Relaxed structures: Ca2PtAu

Films of Ca2PtAu with (110) faces were cut to different thicknesses. Each has the bulk's composition, and bare surfaces. The in-plane lattice was held at the bulk's, and all atoms relaxed.

Ca2PtAu (P4/mmm), relaxed in PBEsol:
{"group": "P4/mmm", "cell": {"a": 3.508, "c": 6.998}, "sites": [["Au", "1d", 0.5, 0.5, 0.5], ["Ca", "2g", 0, 0, 0.237], ["Pt", "1c", 0.5, 0.5, 0]]}

Ca2PtAu (P4/mmm), relaxed in r2SCAN+SOC:
{"group": "P4/mmm", "cell": {"a": 3.535, "c": 7.056}, "sites": [["Au", "1d", 0.5, 0.5, 0.5], ["Ca", "2g", 0, 0, 0.2376], ["Pt", "1c", 0.5, 0.5, 0]]}

The (110) surface of Ca2PtAu (P4/mmm), 5.0 Å film, relaxed in r2SCAN:
8
Lattice="7.0775 0 0 0 5.0109 0 0 0 15.4805" pbc="T T F"
Ca 1.685 2.505 6.386
Ca 5.392 2.505 6.386
Pt 0 0 6.825
Au 3.539 0 6.787
Pt 0 2.505 8.656
Au 3.539 2.505 8.694
Ca 1.685 0 9.095
Ca 5.392 0 9.095

The (110) surface of Ca2PtAu (P4/mmm), 5.0 Å film, relaxed in PBEsol:
8
Lattice="6.9975 0 0 0 4.9611 0 0 0 15.4805" pbc="T T F"
Ca 1.669 2.481 6.375
Ca 5.329 2.481 6.375
Au 3.499 0 6.823
Pt 0 0 6.859
Pt 0 2.481 8.621
Au 3.499 2.481 8.658
Ca 1.669 0 9.105
Ca 5.329 0 9.105

The (110) surface of Ca2PtAu (P4/mmm), 5.0 Å film, relaxed in r2SCAN+SOC:
8
Lattice="7.0569 0 0 0 4.9994 0 0 0 15.4805" pbc="T T F"
Ca 1.689 2.5 6.369
Ca 5.367 2.5 6.369
Au 3.528 0 6.814
Pt 0 0 6.851
Pt 0 2.5 8.629
Au 3.528 2.5 8.667
Ca 1.689 0 9.112
Ca 5.367 0 9.112

The (110) surface of Ca2PtAu (P4/mmm), 7.4 Å film, relaxed in r2SCAN:
12
Lattice="7.0775 0 0 0 5.0109 0 0 0 17.961" pbc="T T F"
Ca 1.683 2.505 6.461
Ca 5.394 2.505 6.461
Au 3.539 0 6.628
Pt 0 0 6.665
Ca 1.672 0 8.98
Ca 5.406 0 8.98
Pt 0 2.505 8.98
Au 3.539 2.505 8.98
Pt 0 0 11.296
Au 3.539 0 11.333
Ca 1.683 2.505 11.5
Ca 5.394 2.505 11.5

The (110) surface of Ca2PtAu (P4/mmm), 7.4 Å film, relaxed in PBEsol:
12
Lattice="6.9975 0 0 0 4.9611 0 0 0 17.961" pbc="T T F"
Ca 1.666 2.481 6.475
Ca 5.331 2.481 6.475
Pt 0 0 6.693
Au 3.499 0 6.659
Ca 1.658 0 8.98
Ca 5.34 0 8.98
Pt 0 2.481 8.98
Au 3.499 2.481 8.98
Pt 0 0 11.268
Au 3.499 0 11.302
Ca 1.666 2.481 11.486
Ca 5.331 2.481 11.486

The (110) surface of Ca2PtAu (P4/mmm), 7.4 Å film, relaxed in r2SCAN+SOC:
12
Lattice="7.0569 0 0 0 4.9994 0 0 0 17.961" pbc="T T F"
Ca 1.686 2.5 6.459
Ca 5.371 2.5 6.459
Au 3.528 0 6.63
Pt 0 0 6.673
Ca 1.679 0 8.98
Ca 5.378 0 8.98
Pt 0 2.5 8.98
Au 3.528 2.5 8.98
Pt 0 0 11.288
Au 3.528 0 11.331
Ca 1.686 2.5 11.502
Ca 5.371 2.5 11.502

The (110) surface of Ca2PtAu (P4/mmm), 9.9 Å film, relaxed in r2SCAN:
16
Lattice="7.0775 0 0 0 5.0109 0 0 0 20.4414" pbc="T T F"
Ca 1.685 2.505 6.403
Ca 5.393 2.505 6.403
Au 3.539 0 6.711
Pt 0 0 6.751
Pt 0 2.505 8.803
Au 3.539 2.505 8.821
Ca 1.672 0 9.054
Ca 5.405 0 9.054
Ca 1.672 2.505 11.388
Ca 5.405 2.505 11.388
Pt 0 0 11.639
Au 3.539 0 11.62
Pt 0 2.505 13.691
Au 3.539 2.505 13.731
Ca 1.685 0 14.039
Ca 5.393 0 14.039

The (110) surface of Ca2PtAu (P4/mmm), 9.9 Å film, relaxed in PBEsol:
16
Lattice="6.9975 0 0 0 4.9611 0 0 0 20.4414" pbc="T T F"
Ca 1.668 2.481 6.408
Ca 5.329 2.481 6.408
Pt 0 0 6.804
Au 3.499 0 6.77
Pt 0 2.481 8.783
Au 3.499 2.481 8.792
Ca 1.658 0 9.081
Ca 5.34 0 9.081
Ca 1.658 2.481 11.36
Ca 5.34 2.481 11.36
Au 3.499 0 11.649
Pt 0 0 11.659
Pt 0 2.481 13.638
Au 3.499 2.481 13.671
Ca 1.668 0 14.033
Ca 5.329 0 14.033

The (110) surface of Ca2PtAu (P4/mmm), 9.9 Å film, relaxed in r2SCAN+SOC:
16
Lattice="7.0569 0 0 0 4.9994 0 0 0 20.4414" pbc="T T F"
Ca 1.687 2.5 6.4
Ca 5.37 2.5 6.4
Au 3.528 0 6.724
Pt 0 0 6.771
Pt 0 2.5 8.791
Au 3.528 2.5 8.807
Ca 1.678 0 9.065
Ca 5.379 0 9.065
Ca 1.678 2.5 11.376
Ca 5.379 2.5 11.376
Au 3.528 0 11.635
Pt 0 0 11.651
Pt 0 2.5 13.67
Au 3.528 2.5 13.718
Ca 1.687 0 14.042
Ca 5.37 0 14.042

The (110) surface of Ca2PtAu (P4/mmm), 12.4 Å film, relaxed in r2SCAN:
20
Lattice="7.0775 0 0 0 5.0109 0 0 0 22.9219" pbc="T T F"
Ca 1.682 2.505 6.414
Ca 5.396 2.505 6.414
Au 3.539 0 6.642
Pt 0 0 6.684
Pt 0 2.505 8.868
Au 3.539 2.505 8.866
Ca 1.676 0 8.995
Ca 5.401 0 8.995
Pt 0 0 11.461
Au 3.539 0 11.461
Ca 1.679 2.505 11.461
Ca 5.398 2.505 11.461
Ca 1.676 0 13.927
Ca 5.401 0 13.927
Pt 0 2.505 14.054
Au 3.539 2.505 14.056
Pt 0 0 16.238
Au 3.539 0 16.28
Ca 1.682 2.505 16.508
Ca 5.396 2.505 16.508

The (110) surface of Ca2PtAu (P4/mmm), 12.4 Å film, relaxed in PBEsol:
20
Lattice="6.9975 0 0 0 4.9611 0 0 0 22.9219" pbc="T T F"
Ca 1.666 2.481 6.442
Ca 5.332 2.481 6.442
Pt 0 0 6.744
Au 3.499 0 6.709
Pt 0 2.481 8.876
Au 3.499 2.481 8.87
Ca 1.662 0 9.025
Ca 5.336 0 9.025
Pt 0 0 11.461
Au 3.499 0 11.461
Ca 1.664 2.481 11.461
Ca 5.333 2.481 11.461
Ca 1.662 0 13.897
Ca 5.336 0 13.897
Pt 0 2.481 14.046
Au 3.499 2.481 14.052
Pt 0 0 16.178
Au 3.499 0 16.213
Ca 1.666 2.481 16.48
Ca 5.332 2.481 16.48

The (110) surface of Ca2PtAu (P4/mmm), 12.4 Å film, relaxed in r2SCAN+SOC:
20
Lattice="7.0569 0 0 0 4.9994 0 0 0 22.9219" pbc="T T F"
Ca 1.685 2.5 6.425
Ca 5.371 2.5 6.425
Pt 0 0 6.706
Au 3.528 0 6.654
Pt 0 2.5 8.876
Au 3.528 2.5 8.87
Ca 1.684 0 9.006
Ca 5.373 0 9.006
Pt 0 0 11.461
Au 3.528 0 11.461
Ca 1.686 2.5 11.461
Ca 5.371 2.5 11.461
Ca 1.684 0 13.915
Ca 5.373 0 13.915
Pt 0 2.5 14.046
Au 3.528 2.5 14.052
Pt 0 0 16.216
Au 3.528 0 16.268
Ca 1.685 2.5 16.497
Ca 5.371 2.5 16.497
